Relaxed structures: TaSi2

The outermost plane of Si on both faces of a (0001) film of TaSi2 was replaced by Al, As or Sn. The film has 12 atoms in its cell. They relaxed, at the in-plane lattice that an earlier step gave it.

A (0001) film of TaSi2, about 9 Å thick, with Sn for the outermost Si, relaxed in PBEsol (GPAW):
12
Lattice="4.7647 0 0 -2.3824 4.1264 0 0 0 19.7143" pbc="T T F"
Sn -0.003 1.386 6.013
Sn 2.386 2.74 6.013
Ta 2.382 0 6.739
Ta -1.191 2.063 8.662
Si 1.144 0.673 8.81
Si 1.238 3.453 8.81
Si 3.62 0.673 10.905
Si -1.238 3.453 10.905
Ta 1.191 2.063 11.052
Ta 2.382 0 12.975
Sn 0.003 1.386 13.701
Sn 2.379 2.74 13.701
